Relaxed structures: Li2BeSiO4

A uniaxial stress strained Li2BeSiO4 along [010]. Positive strain is tensile. The atoms and the rest of the lattice relaxed, so that the only stress is the imposed one.

Li2BeSiO4 (Pc), relaxed in PBEsol (VASP):
{"group": "Pc", "cell": {"a": 4.701, "b": 4.943, "c": 7.699, "beta": 127.63}, "sites": [["Be", "2a", 0.2601, 0.3207, 0.2516], ["Li", "2a", 0.4988, 0.1763, 0.0004], ["Li", "2a", 0.7512, 0.3346, 0.7529], ["O", "2a", 0.1368, 0.3582, 0.7195], ["O", "2a", 0.3283, 0.1993, 0.4723], ["O", "2a", 0.6377, 0.3006, 0.2823], ["O", "2a", 0.9508, 0.1403, 0.0332], ["Si", "2a", 0.0114, 0.1791, 0.5028]]}

Li2BeSiO4 (Pc), +0.75% uniaxial strain along [010], relaxed in PBEsol (VASP):
{"group": "Pc", "cell": {"a": 4.698, "b": 4.98, "c": 7.682, "beta": 127.7}, "sites": [["Be", "2a", 0.2599, 0.3203, 0.2513], ["Li", "2a", 0.4982, 0.1748, 0.0001], ["Li", "2a", 0.7513, 0.3357, 0.7535], ["O", "2a", 0.1369, 0.3596, 0.7194], ["O", "2a", 0.3288, 0.199, 0.4726], ["O", "2a", 0.6374, 0.3009, 0.2818], ["O", "2a", 0.951, 0.1379, 0.0334], ["Si", "2a", 0.0115, 0.1795, 0.5029]]}

Li2BeSiO4 (Pc), +1.5% uniaxial strain along [010], relaxed in PBEsol (VASP):
{"group": "Pc", "cell": {"a": 4.695, "b": 5.018, "c": 7.665, "beta": 127.76}, "sites": [["Be", "2a", 0.7575, 0.3199, 0.2489], ["Li", "2a", 0.2435, 0.3368, 0.746], ["Li", "2a", 0.4978, 0.1732, 0.5001], ["O", "2a", 0.0744, 0.3012, 0.2187], ["O", "2a", 0.3837, 0.1988, 0.0271], ["O", "2a", 0.6985, 0.361, 0.7807], ["O", "2a", 0.8841, 0.1356, 0.4665], ["Si", "2a", 0.0055, 0.1799, 0.997]]}

Li2BeSiO4 (Pc), +2.25% uniaxial strain along [010], relaxed in PBEsol (VASP):
{"group": "Pc", "cell": {"a": 4.69, "b": 5.055, "c": 7.649, "beta": 127.81}, "sites": [["Be", "2a", 0.7577, 0.3194, 0.2491], ["Li", "2a", 0.2426, 0.3379, 0.7456], ["Li", "2a", 0.4977, 0.1717, 0.5003], ["O", "2a", 0.0751, 0.3014, 0.2191], ["O", "2a", 0.3837, 0.1987, 0.0269], ["O", "2a", 0.699, 0.3624, 0.7809], ["O", "2a", 0.884, 0.1332, 0.4663], ["Si", "2a", 0.0052, 0.1803, 0.9968]]}

Li2BeSiO4 (Pc), +2.25% uniaxial strain along [010], other dimensions held, relaxed in PBEsol (VASP):
{"group": "Pc", "cell": {"a": 4.701, "b": 5.055, "c": 7.699, "beta": 127.63}, "sites": [["Be", "2a", 0.2597, 0.319, 0.251], ["Li", "2a", 0.4967, 0.1723, 0.9999], ["Li", "2a", 0.7507, 0.3375, 0.754], ["O", "2a", 0.1368, 0.3622, 0.718], ["O", "2a", 0.3284, 0.1997, 0.4722], ["O", "2a", 0.6379, 0.3004, 0.2822], ["O", "2a", 0.9533, 0.1333, 0.0346], ["Si", "2a", 0.0115, 0.1807, 0.5031]]}
